Relaxed structures: Nb5Mn

Films of Nb5Mn were cut with (110) or (101) faces. Each has the bulk's composition, and bare surfaces. Indices refer to the conventional cell of the ordered crystal (P4/mmm). On the cubic axes of the simpler crystal in which Mn and Nb aren't told apart, (110) is of the type {110} and (101) is of the type {310}. The in-plane lattice was held at the bulk's, and all atoms relaxed.

The (110) surface of Nb5Mn (P4/mmm), 9.0 Å film, relaxed in r2SCAN:
24
Lattice="9.8289 0 0 0 4.5213 0 0 0 19.7334" pbc="T T F"
Nb 0 2.261 6.441
Nb 1.7 0 6.502
Nb 8.129 0 6.502
Nb 3.458 2.261 6.6
Nb 6.371 2.261 6.6
Mn 4.914 0 6.845
Nb 0 0 8.681
Nb 1.646 2.261 8.688
Mn 4.914 2.261 8.717
Nb 8.182 2.261 8.688
Nb 3.409 0 8.758
Nb 6.42 0 8.758
Nb 1.646 0 11.045
Mn 4.914 0 11.017
Nb 8.182 0 11.045
Nb 3.409 2.261 10.976
Nb 6.42 2.261 10.976
Nb 0 2.261 11.053
Mn 4.914 2.261 12.888
Nb 3.458 0 13.134
Nb 6.371 0 13.134
Nb 1.7 2.261 13.231
Nb 8.129 2.261 13.231
Nb 0 0 13.292

The (110) surface of Nb5Mn (P4/mmm), 9.0 Å film, relaxed in PBEsol:
24
Lattice="9.6906 0 0 0 4.4916 0 0 0 19.7334" pbc="T T F"
Nb 1.678 0 6.515
Nb 8.013 0 6.515
Nb 0 2.246 6.468
Nb 3.395 2.246 6.617
Nb 6.296 2.246 6.617
Mn 4.845 0 6.862
Nb 0 0 8.691
Nb 1.63 2.246 8.702
Mn 4.845 2.246 8.718
Nb 8.061 2.246 8.702
Nb 3.348 0 8.765
Nb 6.343 0 8.765
Nb 1.63 0 11.031
Mn 4.845 0 11.015
Nb 8.061 0 11.031
Nb 0 2.246 11.043
Nb 3.348 2.246 10.968
Nb 6.343 2.246 10.968
Mn 4.845 2.246 12.872
Nb 3.395 0 13.116
Nb 6.296 0 13.116
Nb 1.678 2.246 13.218
Nb 8.013 2.246 13.218
Nb 0 0 13.265

The (101) surface of Nb5Mn (P4/mmm), 9.1 Å film, relaxed in r2SCAN:
18
Lattice="10.3358 0 0 0 3.1971 0 0 0 21.1322" pbc="T T F"
Nb 1.28 1.599 6.643
Nb 5.609 0 6.679
Nb 9.514 0 7.431
Mn 4.244 1.599 7.745
Nb 7.287 1.599 8.405
Nb 2.251 0 8.6
Nb 0.078 1.599 9.504
Nb 5.138 0 9.579
Nb 8.338 0 10.566
Mn 3.17 1.599 10.566
Nb 1.202 0 11.553
Nb 6.262 1.599 11.628
Nb 4.09 0 12.532
Nb 9.389 1.599 12.727
Mn 2.096 1.599 13.387
Nb 7.162 0 13.702
Nb 0.732 0 14.453
Nb 5.06 1.599 14.49

The (101) surface of Nb5Mn (P4/mmm), 9.1 Å film, relaxed in PBEsol:
18
Lattice="10.1978 0 0 0 3.176 0 0 0 21.1322" pbc="T T F"
Nb 5.543 0 6.693
Nb 1.28 1.588 6.68
Nb 9.384 0 7.464
Mn 4.191 1.588 7.755
Nb 7.19 1.588 8.42
Nb 2.222 0 8.624
Nb 0.083 1.588 9.519
Nb 5.087 0 9.578
Nb 8.227 0 10.566
Mn 3.128 1.588 10.566
Nb 1.168 0 11.554
Nb 6.173 1.588 11.613
Nb 4.034 0 12.508
Nb 9.264 1.588 12.712
Mn 2.064 1.588 13.377
Nb 7.069 0 13.669
Nb 0.713 0 14.439
Nb 4.976 1.588 14.453
